Relaxed structures: Mo3InSe3

Films of Mo3InSe3 with (0001) faces were cut to different thicknesses. Each has the bulk's composition, and bare surfaces. Indices refer to the conventional cell of the ordered crystal (P63/m). The in-plane lattice was held at the bulk's, and all atoms relaxed.

The (0001) surface of Mo3InSe3 (P63/m), 4.5 Å film, relaxed in LDA:
14
Lattice="8.6283 0 0 -4.3141 7.4723 0 0 0 15.2274" pbc="T T F"
Se 2.491 1.427 6.417
Se 6.147 1.444 6.417
Se 4.305 4.601 6.417
Mo 0.005 1.501 6.583
Mo -3.017 6.717 6.583
Mo 3.012 6.726 6.583
In 0 4.982 6.855
In 4.314 2.491 8.373
Mo 1.302 0.746 8.644
Mo 7.331 0.755 8.644
Mo 4.309 5.971 8.644
Se 0.009 2.871 8.811
Se -1.832 6.029 8.811
Se 1.823 6.045 8.811

The (0001) surface of Mo3InSe3 (P63/m), 6.7 Å film, relaxed in LDA:
21
Lattice="8.6283 0 0 -4.3141 7.4723 0 0 0 17.4549" pbc="T T F"
Se 2.891 0.535 6.487
Se 6.719 2.236 6.487
Se 3.332 4.701 6.487
Mo 0.482 1.329 6.557
Mo -3.405 6.39 6.557
Mo 2.922 7.226 6.557
In 0 4.982 6.671
Mo 1.554 0.297 8.727
Mo 7.595 1.197 8.727
In 4.314 2.491 8.727
Se 0.953 2.821 8.727
Se -2.347 5.236 8.727
Mo 3.794 5.978 8.727
Se 1.394 6.887 8.727
In 0 4.982 10.784
Mo 0.482 1.329 10.898
Mo -3.405 6.39 10.898
Mo 2.922 7.226 10.898
Se 2.891 0.535 10.968
Se 6.719 2.236 10.968
Se 3.332 4.701 10.968

The (0001) surface of Mo3InSe3 (P63/m), 8.9 Å film, relaxed in LDA:
28
Lattice="8.6283 0 0 -4.3141 7.4723 0 0 0 19.6823" pbc="T T F"
Se 2.73 0.973 6.387
Se 6.421 1.878 6.387
Se 3.791 4.622 6.387
Mo 0.268 1.421 6.56
Mo -3.218 6.53 6.56
Mo 2.95 6.994 6.56
In 0 4.982 6.662
In 4.314 2.491 8.317
Mo 1.48 0.521 8.677
Mo 7.437 1.021 8.677
Se 0.549 2.917 8.734
Se -2.063 5.538 8.734
Mo 4.025 5.93 8.677
Se 1.513 6.49 8.734
Se 2.801 0.983 10.948
Se 6.377 1.934 10.948
Se 3.765 4.555 10.948
Mo 0.289 1.543 11.005
Mo -3.123 6.451 11.005
Mo 2.834 6.951 11.005
In 0 4.982 11.365
In 4.314 2.491 13.02
Mo 1.365 0.478 13.122
Mo 7.532 0.943 13.122
Mo 4.046 6.051 13.122
Se 0.523 2.851 13.295
Se -2.107 5.594 13.295
Se 1.584 6.5 13.295

The (0001) surface of Mo3InSe3 (P63/m), 11.1 Å film, relaxed in LDA:
35
Lattice="8.6283 0 0 -4.3141 7.4723 0 0 0 21.9097" pbc="T T F"
Se 2.869 0.606 6.469
Se 6.669 2.182 6.469
Se 3.404 4.685 6.469
Mo 0.45 1.342 6.553
Mo -3.377 6.411 6.553
Mo 2.926 7.191 6.553
In 0 4.982 6.666
In 4.314 2.491 8.462
Mo 1.519 0.33 8.713
Mo 7.583 1.151 8.713
Se 0.884 2.843 8.739
Se -2.294 5.285 8.739
Mo 3.84 5.992 8.713
Se 1.41 6.816 8.739
Se 2.923 0.645 10.955
Mo 0.461 1.449 10.955
Se 6.608 2.209 10.955
Se 3.411 4.618 10.955
In 0 4.982 10.955
Mo -3.29 6.348 10.955
Mo 2.829 7.147 10.955
Mo 1.519 0.33 13.197
Mo 7.583 1.151 13.197
Se 0.884 2.843 13.17
Se -2.294 5.285 13.17
Mo 3.84 5.992 13.197
Se 1.41 6.816 13.17
In 4.314 2.491 13.448
In 0 4.982 15.244
Se 2.869 0.606 15.441
Mo 0.45 1.342 15.357
Se 6.669 2.182 15.441
Se 3.404 4.685 15.441
Mo -3.377 6.411 15.357
Mo 2.926 7.191 15.357
